Relaxed structures: Ba2CuZn3Sn4

One point defect at a time was put into Ba2CuZn3Sn4: Zn vacancy (4-fold site); Zn vacancy (5-fold site); He interstitial. The perfect cell has 30 atoms. Its lattice was held, and the atoms relaxed.

Ba2CuZn3Sn4 (P-4m2), relaxed in r2SCAN:
{"group": "P-4m2", "cell": {"a": 4.71, "c": 11.276}, "sites": [["Ba", "2g", 0, 0.5, 0.7606], ["Cu", "1a", 0, 0, 0], ["Sn", "1c", 0.5, 0.5, 0.5], ["Sn", "1d", 0, 0, 0.5], ["Sn", "2g", 0, 0.5, 0.1211], ["Zn", "1b", 0.5, 0.5, 0], ["Zn", "2g", 0, 0.5, 0.3605]]}

Ba2CuZn3Sn4 (P-4m2), relaxed in PBEsol:
{"group": "P-4m2", "cell": {"a": 4.658, "c": 11.129}, "sites": [["Ba", "2g", 0, 0.5, 0.7607], ["Cu", "1a", 0, 0, 0], ["Sn", "1c", 0.5, 0.5, 0.5], ["Sn", "1d", 0, 0, 0.5], ["Sn", "2g", 0, 0.5, 0.1209], ["Zn", "1b", 0.5, 0.5, 0], ["Zn", "2g", 0, 0.5, 0.36]]}

A neutral Zn vacancy (4-fold site) in Ba2CuZn3Sn4 (P-4m2), 30-atom cell, relaxed in r2SCAN:
{"group": "C222", "cell": {"a": 6.661, "b": 19.984, "c": 11.276}, "sites": [["Ba", "4k", 0.25, 0.25, 0.7603], ["Ba", "8l", 0.2496, 0.4171, 0.2353], ["Cu", "2a", 0, 0, 0], ["Cu", "4g", 0, 0.3333, 0], ["Sn", "2c", 0, 0.5, 0.5], ["Sn", "2d", 0, 0, 0.5], ["Sn", "4h", 0, 0.1656, 0.5], ["Sn", "4h", 0, 0.3349, 0.5], ["Sn", "4k", 0.25, 0.25, 0.1212], ["Sn", "8l", 0.2462, 0.4175, 0.8896], ["Zn", "4g", 0, 0.1682, 0], ["Zn", "4k", 0.25, 0.25, 0.3619], ["Zn", "8l", 0.2494, 0.0831, 0.6454]]}

A neutral Zn vacancy (4-fold site) in Ba2CuZn3Sn4 (P-4m2), 30-atom cell, relaxed in PBEsol:
{"group": "C222", "cell": {"a": 6.588, "b": 19.764, "c": 11.129}, "sites": [["Ba", "4k", 0.25, 0.25, 0.7619], ["Ba", "8l", 0.247, 0.0839, 0.238], ["Cu", "2a", 0, 0, 0], ["Cu", "4g", 0, 0.3329, 0], ["Sn", "2c", 0, 0.5, 0.5], ["Sn", "2d", 0, 0, 0.5], ["Sn", "4h", 0, 0.1657, 0.5], ["Sn", "4h", 0, 0.3347, 0.5], ["Sn", "4k", 0.25, 0.25, 0.1192], ["Sn", "8l", 0.2363, 0.4208, 0.8914], ["Zn", "4g", 0, 0.1649, 0], ["Zn", "4k", 0.25, 0.25, 0.3606], ["Zn", "8l", 0.2492, 0.417, 0.647]]}

A neutral Zn vacancy (5-fold site) in Ba2CuZn3Sn4 (P-4m2), 30-atom cell, relaxed in r2SCAN:
29
Lattice="4.7104 4.7104 0 -9.4207 4.7104 0 0 0 11.2757" pbc="T T T"
Zn -2.389 2.369 0.002
Cu -4.71 4.71 0.001
Zn -7.031 7.051 0.002
Sn 2.355 4.71 1.33
Sn -7.06 4.708 1.369
Sn -2.361 4.713 1.369
Ba 0 2.355 2.673
Ba -4.713 7.073 2.721
Ba 0.002 7.058 2.721
Zn 2.355 4.71 4.036
Zn -7.098 4.745 4.088
Zn -2.323 4.675 4.088
Sn -4.71 4.71 5.609
Sn -2.355 7.066 5.611
Sn -0.04 0.073 5.675
Sn -2.28 2.316 5.677
Sn 2.28 2.394 5.677
Sn 0.04 4.637 5.675
Zn 0.021 7.044 7.171
Zn -4.731 7.087 7.171
Ba -7.079 4.728 8.55
Ba -2.342 4.693 8.55
Ba 2.355 4.71 8.596
Sn -4.724 2.366 9.892
Sn -4.697 7.055 9.892
Sn 0 2.355 9.971
Cu -0.013 4.73 11.272
Zn -2.355 7.066 11.272
Cu -4.697 9.401 11.272

A neutral Zn vacancy (5-fold site) in Ba2CuZn3Sn4 (P-4m2), 30-atom cell, relaxed in PBEsol:
29
Lattice="4.6584 4.6584 0 -9.3168 4.6584 0 0 0 11.1294" pbc="T T T"
Cu -4.658 4.658 0.011
Zn -2.329 6.988 0.002
Sn 2.329 4.658 1.295
Sn -6.981 4.657 1.351
Sn -2.335 4.659 1.351
Ba 0 2.329 2.657
Ba -4.667 6.998 2.672
Ba 0.008 6.977 2.672
Zn -2.298 4.625 4.033
Zn -7.018 4.692 4.033
Zn 2.329 4.658 3.985
Sn -4.658 4.658 5.545
Sn -2.329 6.988 5.546
Sn -0.03 0.079 5.624
Sn -2.244 2.301 5.628
Sn 2.244 2.357 5.628
Sn 0.03 4.579 5.624
Zn -4.682 7.011 7.112
Zn 0.024 6.964 7.112
Ba -6.972 4.644 8.456
Ba -2.345 4.673 8.456
Ba 2.329 4.658 8.476
Sn 0 2.329 9.627
Sn -4.682 7.005 9.816
Sn 0.024 6.97 9.816
Cu 0.023 0.08 11.106
Zn 2.24 2.307 11.11
Zn -2.24 2.351 11.11
Cu -0.023 4.578 11.106

A neutral He interstitial in Ba2CuZn3Sn4 (P-4m2), 30-atom cell, relaxed in r2SCAN:
31
Lattice="4.7104 4.7104 0 -9.4207 4.7104 0 0 0 11.2757" pbc="T T T"
Zn -2.389 2.365 0.003
Zn 2.355 2.355 0.033
Zn -2.322 7.056 0.003
Sn -7.061 4.702 1.36
Sn -2.355 4.71 1.365
Sn 2.351 4.719 1.36
Ba -4.71 2.355 2.693
Ba -0.002 2.354 2.678
Ba -4.708 7.067 2.678
Zn -7.07 4.706 4.039
Zn 2.36 4.715 4.039
Zn -2.355 4.71 4.053
Sn 0 0 5.626
Sn -2.369 2.356 5.606
Sn 2.355 2.355 5.554
Sn -4.717 4.715 5.624
Sn 0.007 4.706 5.624
Sn -2.341 7.064 5.606
Zn -4.71 2.355 7.183
Zn -0.058 2.363 7.183
Zn -4.653 7.057 7.183
He 2.355 2.355 8.423
Ba -7.075 4.628 8.581
Ba -2.355 4.71 8.561
Ba 2.365 4.793 8.581
Sn -4.71 2.355 9.884
Sn -0.042 2.376 9.94
Sn -4.668 7.045 9.94
Cu 0 0 11.272
Cu -4.711 4.674 11.271
Cu 0.001 4.747 11.271

A neutral He interstitial in Ba2CuZn3Sn4 (P-4m2), 30-atom cell, relaxed in PBEsol:
31
Lattice="4.6584 4.6584 0 -9.3168 4.6584 0 0 0 11.1294" pbc="T T T"
Zn -2.367 2.339 0.003
Zn 2.329 2.329 0.03
Zn -2.291 6.978 0.003
Sn -6.984 4.649 1.339
Sn -2.329 4.658 1.346
Sn 2.326 4.667 1.339
Ba -0.001 2.328 2.642
Ba -4.657 6.989 2.642
Ba -4.658 2.329 2.656
Zn -6.992 4.652 3.981
Zn -2.329 4.658 3.996
Zn 2.334 4.664 3.981
Sn -2.34 2.331 5.533
Sn 2.329 2.329 5.487
Sn -4.665 4.664 5.548
Sn 0.007 4.652 5.548
Sn -2.318 6.986 5.533
Sn 0 0 5.551
Zn -4.658 2.329 7.092
Zn -0.054 2.336 7.1
Zn -4.604 6.981 7.1
He 2.329 2.329 8.32
Ba -2.329 4.658 8.448
Ba -6.998 4.581 8.47
Ba 2.34 4.736 8.47
Sn -4.658 2.329 9.752
Sn -0.042 2.352 9.815
Sn -4.616 6.964 9.815
Cu 0 0 11.124
Cu -4.658 4.62 11.126
Cu -0.001 4.697 11.126
